Relaxed structures: La2Rh4Ga3Al

One point defect at a time was put into La2Rh4Ga3Al: Rh-on-Ga antisite (5-fold site); Al-on-Rh antisite (site 1 of 3); Rh vacancy (site 3 of 3). The perfect cell has 30 atoms. Its lattice was held, and the atoms relaxed.

La2Rh4Ga3Al (P-4m2), relaxed in r2SCAN:
{"group": "P-4m2", "cell": {"a": 4.312, "c": 10.122}, "sites": [["Al", "1d", 0, 0, 0.5], ["Ga", "1c", 0.5, 0.5, 0.5], ["Ga", "2g", 0, 0.5, 0.1222], ["La", "2g", 0, 0.5, 0.7618], ["Rh", "1a", 0, 0, 0], ["Rh", "1b", 0.5, 0.5, 0], ["Rh", "2g", 0, 0.5, 0.3727]]}

La2Rh4Ga3Al (P-4m2), relaxed in PBEsol:
{"group": "P-4m2", "cell": {"a": 4.27, "c": 10.09}, "sites": [["Al", "1d", 0, 0, 0.5], ["Ga", "1c", 0.5, 0.5, 0.5], ["Ga", "2g", 0, 0.5, 0.1235], ["La", "2g", 0, 0.5, 0.7618], ["Rh", "1a", 0, 0, 0], ["Rh", "1b", 0.5, 0.5, 0], ["Rh", "2g", 0, 0.5, 0.3716]]}

La2Rh4Ga3Al (P-4m2), relaxed in r2SCAN+D3(BJ)-ATM:
{"group": "P-4m2", "cell": {"a": 4.295, "c": 10.107}, "sites": [["Al", "1d", 0, 0, 0.5], ["Ga", "1c", 0.5, 0.5, 0.5], ["Ga", "2g", 0, 0.5, 0.1223], ["La", "2g", 0, 0.5, 0.7617], ["Rh", "1a", 0, 0, 0], ["Rh", "1b", 0.5, 0.5, 0], ["Rh", "2g", 0, 0.5, 0.3723]]}

A neutral Rh-on-Ga antisite (5-fold site) in La2Rh4Ga3Al (P-4m2), 30-atom cell, relaxed in r2SCAN:
30
Lattice="4.3117 4.3117 0 -4.3117 8.6233 0 0 0 10.1222" pbc="T T T"
Rh -0.005 0.104 0.021
Rh 2.05 2.162 0.02
Rh 0.005 4.208 0.021
Rh -2.156 6.468 0.028
Rh 2.262 6.462 0.02
Rh 0 8.623 0.03
Ga -2.139 4.296 1.269
Ga 2.156 4.312 1.28
Ga -2.173 8.639 1.269
La -0.021 6.491 2.357
La 0.021 10.755 2.357
La 0 2.156 2.478
Rh 2.156 4.312 3.813
Rh -2.158 8.63 3.797
Rh 2.158 8.616 3.797
Al -0.003 4.475 5.055
Ga -2.156 6.468 5.053
Ga 1.991 6.47 5.061
Al 0 8.623 5.074
Ga -1.991 10.776 5.061
Al 0.003 12.772 5.055
Rh 0 2.156 5.953
Rh -0.085 6.535 6.461
Rh 0.085 10.712 6.461
La -2.053 4.201 7.777
La 2.156 4.312 7.753
La -2.259 8.734 7.777
Rh 0 2.156 8.407
Ga 0.032 6.435 8.981
Ga -0.032 10.812 8.981

A neutral Rh-on-Ga antisite (5-fold site) in La2Rh4Ga3Al (P-4m2), 30-atom cell, relaxed in PBEsol:
30
Lattice="4.2703 4.2703 0 -4.2703 8.5407 0 0 0 10.0898" pbc="T T T"
Rh -0.007 0.111 0.011
Rh 2.021 2.142 0.01
Rh 0.007 4.159 0.011
Rh -2.135 6.406 0.031
Rh 2.249 6.398 0.01
Rh 0 8.541 0.033
Ga -2.116 4.253 1.273
Ga 2.135 4.27 1.286
Ga -2.155 8.558 1.273
La -0.021 6.43 2.354
La 0.021 10.652 2.354
La 0 2.135 2.472
Rh 2.135 4.27 3.789
Rh 2.138 8.526 3.769
Rh -2.138 8.555 3.769
Al -0.006 4.426 5.043
Ga -2.135 6.406 5.025
Al 0.006 12.655 5.043
Ga 1.974 6.407 5.055
Al 0 8.541 5.055
Ga -1.974 10.675 5.055
Rh 0 2.135 5.96
Rh -0.093 6.475 6.453
Rh 0.093 10.606 6.453
La -2.045 4.173 7.747
La 2.135 4.27 7.721
La -2.225 8.638 7.747
Rh 0 2.135 8.389
Ga 0.035 6.37 8.944
Ga -0.035 10.711 8.944

A neutral Rh-on-Ga antisite (5-fold site) in La2Rh4Ga3Al (P-4m2), 30-atom cell, relaxed in r2SCAN+D3(BJ)-ATM:
30
Lattice="4.2947 4.2947 0 -4.2947 8.5893 0 0 0 10.107" pbc="T T T"
Rh -0.005 0.104 0.02
Rh 2.042 2.153 0.019
Rh 0.005 4.191 0.02
Rh -2.147 6.442 0.029
Rh 2.253 6.437 0.019
Rh 0 8.589 0.03
Ga -2.13 4.279 1.269
Ga 2.147 4.295 1.28
Ga -2.165 8.605 1.269
La -0.02 6.465 2.358
La 0.02 10.713 2.358
La 0 2.147 2.478
Rh -2.143 4.284 3.787
Rh 2.147 4.295 3.803
Rh -2.152 8.6 3.787
Al -0.003 4.458 5.049
Ga -2.147 6.442 5.041
Al 0.003 12.721 5.049
Ga 1.981 6.443 5.056
Al 0 8.589 5.063
Ga -1.981 10.736 5.056
Rh 0 2.147 5.947
Rh -0.089 6.512 6.457
Rh 0.089 10.667 6.457
La 2.147 4.295 7.738
La -2.049 4.188 7.761
La -2.246 8.696 7.761
Rh 0 2.147 8.392
Ga 0.032 6.409 8.966
Ga -0.032 10.77 8.966

A neutral Al-on-Rh antisite (site 1 of 3) in La2Rh4Ga3Al (P-4m2), 30-atom cell, relaxed in r2SCAN:
{"group": "C222", "cell": {"a": 6.098, "b": 18.293, "c": 10.122}, "sites": [["Al", "2a", 0, 0, 0], ["Al", "2d", 0, 0, 0.5], ["Al", "4h", 0, 0.3262, 0.5], ["Ga", "2c", 0, 0.5, 0.5], ["Ga", "4h", 0, 0.1724, 0.5], ["Ga", "4k", 0.25, 0.25, 0.1097], ["Ga", "8l", 0.2437, 0.4196, 0.863], ["La", "4k", 0.25, 0.25, 0.7676], ["La", "8l", 0.2482, 0.0872, 0.2465], ["Rh", "2b", 0, 0.5, 0], ["Rh", "4g", 0, 0.1591, 0], ["Rh", "4g", 0, 0.3393, 0], ["Rh", "4k", 0.25, 0.25, 0.3602], ["Rh", "8l", 0.2469, 0.4135, 0.6165]]}

A neutral Al-on-Rh antisite (site 1 of 3) in La2Rh4Ga3Al (P-4m2), 30-atom cell, relaxed in PBEsol:
{"group": "C222", "cell": {"a": 6.039, "b": 18.118, "c": 10.09}, "sites": [["Al", "2a", 0, 0, 0], ["Al", "2d", 0, 0, 0.5], ["Al", "4h", 0, 0.326, 0.5], ["Ga", "2c", 0, 0.5, 0.5], ["Ga", "4h", 0, 0.173, 0.5], ["Ga", "4k", 0.25, 0.25, 0.1086], ["Ga", "8l", 0.2429, 0.42, 0.8608], ["La", "4k", 0.25, 0.25, 0.7685], ["La", "8l", 0.248, 0.0879, 0.2477], ["Rh", "2b", 0, 0.5, 0], ["Rh", "4g", 0, 0.1577, 0], ["Rh", "4g", 0, 0.3403, 0], ["Rh", "4k", 0.25, 0.25, 0.3574], ["Rh", "8l", 0.2477, 0.4133, 0.6168]]}

A neutral Al-on-Rh antisite (site 1 of 3) in La2Rh4Ga3Al (P-4m2), 30-atom cell, relaxed in r2SCAN+D3(BJ)-ATM:
{"group": "C222", "cell": {"a": 6.074, "b": 18.221, "c": 10.107}, "sites": [["Al", "2a", 0, 0, 0], ["Al", "2d", 0, 0, 0.5], ["Al", "4h", 0, 0.3262, 0.5], ["Ga", "2c", 0, 0.5, 0.5], ["Ga", "4h", 0, 0.1725, 0.5], ["Ga", "4k", 0.25, 0.25, 0.1097], ["Ga", "8l", 0.2439, 0.4197, 0.8627], ["La", "4k", 0.25, 0.25, 0.7676], ["La", "8l", 0.2481, 0.0872, 0.2468], ["Rh", "2b", 0, 0.5, 0], ["Rh", "4g", 0, 0.1589, 0], ["Rh", "4g", 0, 0.3394, 0], ["Rh", "4k", 0.25, 0.25, 0.3596], ["Rh", "8l", 0.2469, 0.4135, 0.6168]]}

A neutral Rh vacancy (site 3 of 3) in La2Rh4Ga3Al (P-4m2), 30-atom cell, relaxed in r2SCAN:
29
Lattice="4.3117 4.3117 0 -4.3117 8.6233 0 0 0 10.1222" pbc="T T T"
Rh 2.156 2.158 0.001
Rh 2.156 6.466 0.001
Ga -2.144 8.61 1.234
Ga 2.144 8.637 1.234
Ga 2.156 4.312 1.278
La 0 2.156 2.389
La 0.009 6.458 2.405
La -0.009 10.789 2.405
Rh -2.117 4.256 3.781
Rh 2.156 4.312 3.845
Rh -2.195 8.679 3.781
Ga -2.156 6.468 5.044
Al 0 8.623 5.038
Ga 2.107 2.158 5.097
Al -0.005 4.33 5.057
Ga 2.205 6.465 5.097
Al 0.005 12.917 5.057
Rh 0.03 6.452 6.333
Rh -0.03 10.794 6.333
La 2.156 4.312 7.735
La -2.125 8.585 7.697
La 2.125 8.662 7.697
Ga 0 2.156 8.915
Ga 0.017 6.456 8.86
Ga -0.017 10.79 8.86
Rh 0.003 4.313 10.12
Rh 4.309 4.31 10.12
Rh -2.156 6.468 10.086
Rh 0 8.623 10.09

A neutral Rh vacancy (site 3 of 3) in La2Rh4Ga3Al (P-4m2), 30-atom cell, relaxed in PBEsol:
29
Lattice="4.2703 4.2703 0 -4.2703 8.5407 0 0 0 10.0898" pbc="T T T"
Ga 2.135 4.27 1.27
Ga -2.118 8.521 1.252
Ga 2.118 8.56 1.252
La 0 2.135 2.353
La 0.025 6.379 2.419
La -0.025 10.702 2.419
Rh -2.1 4.211 3.769
Rh 2.135 4.27 3.812
Rh -2.17 8.6 3.769
Ga -2.135 6.406 5.036
Al 0 8.541 5.032
Al 0 0.043 5.067
Ga 2.027 2.145 5.113
Al 0 4.227 5.067
Ga 2.243 6.395 5.113
Rh 0.048 6.373 6.302
Rh -0.048 10.708 6.302
La 2.135 4.27 7.718
La -2.097 8.493 7.676
La 2.097 8.588 7.676
Ga 0 2.135 8.822
Ga 0.017 6.395 8.809
Ga -0.017 10.686 8.809
Rh 0.004 0.004 10.075
Rh 2.129 2.13 10.079
Rh -0.004 4.266 10.075
Rh -2.135 6.406 10.051
Rh 2.142 6.411 10.079
Rh 0 8.541 10.055

A neutral Rh vacancy (site 3 of 3) in La2Rh4Ga3Al (P-4m2), 30-atom cell, relaxed in r2SCAN+D3(BJ)-ATM:
29
Lattice="4.2947 4.2947 0 -4.2947 8.5893 0 0 0 10.107" pbc="T T T"
Ga -2.133 8.573 1.238
Ga 2.133 8.606 1.238
Ga 2.147 4.295 1.269
La 0 2.147 2.377
La 0.013 6.428 2.412
La -0.013 10.751 2.412
Rh -2.107 4.231 3.776
Rh 2.147 4.295 3.827
Rh -2.188 8.653 3.776
Ga -2.147 6.442 5.035
Al 0 8.589 5.029
Al 0.001 0 5.058
Ga 2.076 2.157 5.104
Al -0.001 4.295 5.058
Ga 2.219 6.432 5.104
Rh 0.035 6.424 6.32
Rh -0.035 10.755 6.32
La 2.147 4.295 7.724
La -2.119 8.552 7.68
La 2.119 8.627 7.68
Ga 0.016 6.433 8.843
Ga -0.016 10.745 8.843
Ga 0 2.147 8.889
Rh -0.001 4.296 10.101
Rh -2.147 6.442 10.07
Rh 2.148 6.444 10.105
Rh -4.293 8.588 10.101
Rh 0 8.589 10.075
Rh -2.148 10.735 10.105
